Sn3HgZn3S7 (R3m)

Sn3HgZn3S7 was modelled from Cd3HgZn3S7 (R3m; itself made from CdS by substitution) by replacing Cd by Sn.

How was it computed?
The geometry is from HSE06 (VASP, 450 eV cutoff) under symmetry constraints. Single-point runs followed with OFR2 (VASP). Values from r2SCAN (VASP) and the machine-learned potential PET-OMat-S follow a separate relaxation.

Computing times, on virtual CPUs of a shared Intel Xeon server
Method | k-points | One run
HSE06 (VASP) | 3×3×3 | 11 min on 16 CPUs
r2SCAN (VASP) | 8×8×8 | 8.5 min on 16 CPUs
OFR2 (VASP) | 8×8×8 | 4 min on 16 CPUs
PET-OMat-S | n/a | under 1 s on 1 CPU
One run is the wall time to compute the 14-atom cell from scratch, at fixed geometry with those k-points, plus any analysis of its bands, orbitals and charges, which differs between methods. Semilocal runs correct the energies, forces and stresses of HSE06 (VASP) for a coarse k-mesh, and a single run's time leaves them out.

A machine-learned potential finds that this structure, once disturbed, distorts and gains at least 39 meV per atom. Spin-orbit coupling is left out of the properties listed below, though the crystal holds Hg. The formation energy's elemental references include the S8 molecule. OFR2 is an orbital-free form of r2SCAN, made for metals, which takes the density's Laplacian in place of the kinetic energy density. OFR2 typically makes a semiconductor's gap 1.0 eV too narrow. The HSE06 k-mesh is coarse, which can put its gap about 0.1 eV off.

Where are the atoms?
Trigonal, R3m (No. 160, hexagonal axes), with a = 3.913 Å, c = 83.782 Å
S 3a (0, 0, 0.9754), 3a (0, 0, 0.2502), 3a (0, 0, 0.5388), 3a (0, 0, 0.8129), 3a (0, 0, 0.1089), 3a (0, 0, 0.3832), 3a (0, 0, 0.6791)
Zn 3a (0, 0, 0.0066), 3a (0, 0, 0.1399), 3a (0, 0, 0.7099)
Sn 3a (0, 0, 0.2919), 3a (0, 0, 0.8553), 3a (0, 0, 0.4254)
Hg 3a (0, 0, 0.5724)

Zn has 4 S at 2.31 to 2.62 Å; Sn has 3 S at 2.66 Å; Hg has 4 S at 2.45 to 2.81 Å.

What does the calculation predict?
Method | Band gap (eV) | Formation energy (eV/atom) | Volume per atom (Å³)
HSE06 | 0.71 | −0.445 | 26.45
r2SCAN | 0.12 | −0.481 | 26.04
PET-OMat-S | n/a | −0.422 | 26.57
OFR2 | 0.11 | n/a | n/a

In HSE06 the valence edge is mainly S p and Hg d.

What is known of its stability?
At 0 K, PET-OMat-S finds a vibration that is very soft or unstable.